Trigonal CuOsO3 from first principles

The starting structure is that of LiOsO3 (R3c), with Li replaced by Cu.

The geometry is from PBE (VASP, 520 eV cutoff) under symmetry constraints. Single-point runs followed with local-orbital PBE+U (GPAW; U = 5.0 eV on Cu 3d). Values from the machine-learned potential SevenNet-0 follow a separate relaxation.

Computing times, on virtual CPUs of a shared server
Method | k-points | One run
PBE (VASP) | 7×7×7 | not given
PBE+U (GPAW) | 7×7×7 | 14 min on 2 CPUs
r2SCAN (GPAW) | 7×7×7 | 9.6 min on 4 CPUs
SevenNet-0 | n/a | under 1 s on 1 CPU
One run is the wall time to compute the 10-atom cell from scratch, at fixed geometry with those k-points, plus any analysis of its bands, orbitals and charges, which differs between methods.

The density of states is a broadened average over interpolated bands, and can be 20% or more from the value at the Fermi level itself.

The crystal is trigonal (R-3c). Its primitive cell in extended XYZ format, in Å:
10
Lattice="2.5922 1.4966 4.5691 -2.5922 1.4966 4.5691 0 -2.9932 4.5691" pbc="T T T"
O 0.659 -1.497 5.635
O 0.966 1.319 5.635
O -1.626 0.177 5.635
O -0.966 -1.319 7.92
O 1.626 -0.177 7.92
O -0.659 1.497 7.92
Cu 0 0 10.204
Cu 0 0 3.351
Os 0 0 6.777
Os 0 0 13.631

Formation energy (eV/atom): PBE gives −0.705, SevenNet-0 gives −0.747
Volume per atom (Å³): PBE gives 10.64, SevenNet-0 gives 10.65
Bulk modulus (GPa): SevenNet-0 gives 205
Density of states within 0.4 eV of E_F (states/eV per atom): PBE gives 0.72, PBE+U gives 0.66

It has no band gap in PBE, and the states at the Fermi level are mainly Os d and O p.

At 0 K, SevenNet-0 finds no imaginary vibration in a supercell of 80 atoms.